Relaxed structures: Mn2CoAl

In Mn2CoAl, one Al atom in 8 was replaced by Pt or Au. All runs used one cell of 32 atoms, in which the atoms and the lattice relaxed.

Pt substituting for Al in Mn2CoAl (F-43m), 1 in 8, spin-polarized, relaxed in r2SCAN:
{"group": "F-43m", "cell": {"a": 11.842}, "sites": [["Al", "4b", 0, 0, 0.5], ["Al", "24g", 0.0017, 0.25, 0.25], ["Co", "16e", 0.1249, 0.1249, 0.3751], ["Co", "16e", 0.1275, 0.1275, 0.8725], ["Mn", "4c", 0.25, 0.25, 0.25], ["Mn", "4d", 0.25, 0.25, 0.75], ["Mn", "16e", 0.124, 0.124, 0.124], ["Mn", "16e", 0.1262, 0.1262, 0.6262], ["Mn", "24f", 0, 0, 0.2521], ["Pt", "4a", 0, 0, 0]]}

Pt substituting for Al in Mn2CoAl (F-43m), 1 in 8, spin-polarized, relaxed in PBEsol (doubtful):
{"group": "F-43m", "cell": {"a": 11.346}, "sites": [["Al", "4b", 0, 0, 0.5], ["Al", "24g", 0.0002, 0.25, 0.75], ["Co", "16e", 0.1239, 0.1239, 0.3761], ["Co", "16e", 0.1289, 0.1289, 0.8711], ["Mn", "4c", 0.25, 0.25, 0.25], ["Mn", "4d", 0.25, 0.25, 0.75], ["Mn", "16e", 0.1245, 0.1245, 0.6245], ["Mn", "16e", 0.1275, 0.1275, 0.1275], ["Mn", "24f", 0, 0, 0.2474], ["Pt", "4a", 0, 0, 0]]}

Au substituting for Al in Mn2CoAl (F-43m), 1 in 8, spin-polarized, relaxed in r2SCAN:
{"group": "F-43m", "cell": {"a": 11.808}, "sites": [["Al", "4b", 0, 0, 0.5], ["Al", "24g", 0.0009, 0.25, 0.25], ["Au", "4a", 0, 0, 0], ["Co", "16e", 0.1249, 0.1249, 0.3751], ["Co", "16e", 0.1311, 0.1311, 0.8689], ["Mn", "4c", 0.25, 0.25, 0.25], ["Mn", "4d", 0.25, 0.25, 0.75], ["Mn", "16e", 0.1249, 0.1249, 0.1249], ["Mn", "16e", 0.1266, 0.1266, 0.6266], ["Mn", "24f", 0, 0, 0.2515]]}

Au substituting for Al in Mn2CoAl (F-43m), 1 in 8, spin-polarized, relaxed in PBEsol (doubtful):
{"group": "F-43m", "cell": {"a": 11.37}, "sites": [["Al", "4b", 0, 0, 0.5], ["Al", "24g", 0.0004, 0.25, 0.75], ["Au", "4a", 0, 0, 0], ["Co", "16e", 0.1242, 0.1242, 0.3758], ["Co", "16e", 0.1292, 0.1292, 0.8708], ["Mn", "4c", 0.25, 0.25, 0.25], ["Mn", "4d", 0.25, 0.25, 0.75], ["Mn", "16e", 0.1244, 0.1244, 0.6244], ["Mn", "16e", 0.1283, 0.1283, 0.1283], ["Mn", "24f", 0, 0, 0.2493]]}
